Relaxed structures: LaAgO2

Films of LaAgO2 with (11-20) faces were cut to different thicknesses. Each has the bulk's composition, and bare surfaces. Indices refer to the conventional cell of the ordered crystal (R-3m). The in-plane lattice was held at the bulk's, and all atoms relaxed.

The (11-20) surface of LaAgO2 (R-3m), 3.8 Å film, relaxed in PBEsol (Quantum ESPRESSO):
8
Lattice="6.4604 0.0029 0 -2.2373 6.1889 0 0 0 14.8978" pbc="T T F"
O 3.531 2.273 6.616
O 0.692 3.919 6.616
Ag -1.119 3.094 6.654
La 3.23 0.001 6.786
La 2.112 3.096 8.111
Ag 0 0 8.244
O 1.811 0.824 8.282
O 2.413 5.367 8.282

The (11-20) surface of LaAgO2 (R-3m), 5.7 Å film, relaxed in PBEsol (Quantum ESPRESSO):
12
Lattice="6.4604 0.0029 0 -2.2373 6.1889 0 0 0 16.7956" pbc="T T F"
La 3.23 0.001 6.597
O 3.544 2.206 6.691
O 0.679 3.986 6.691
Ag -1.119 3.094 6.819
Ag 0 0 8.398
O 1.91 0.61 8.398
La 2.112 3.096 8.398
O 2.313 5.582 8.398
Ag -1.119 3.094 9.977
O 3.544 2.206 10.104
O 0.679 3.986 10.104
La 3.23 0.001 10.199

The (11-20) surface of LaAgO2 (R-3m), 7.6 Å film, relaxed in PBEsol (Quantum ESPRESSO):
16
Lattice="6.4604 0.0029 0 -2.2373 6.1889 0 0 0 18.6934" pbc="T T F"
La 3.23 0.001 6.676
O 3.548 2.232 6.674
O 0.675 3.96 6.674
Ag -1.119 3.094 6.794
La 2.112 3.096 8.279
O 1.906 0.66 8.397
O 2.317 5.532 8.397
Ag 0 0 8.511
Ag -1.119 3.094 10.182
O 3.436 2.437 10.296
O 0.788 3.755 10.296
La 3.23 0.001 10.414
Ag 0 0 11.9
O 1.794 0.866 12.02
La 2.112 3.096 12.018
O 2.429 5.326 12.02
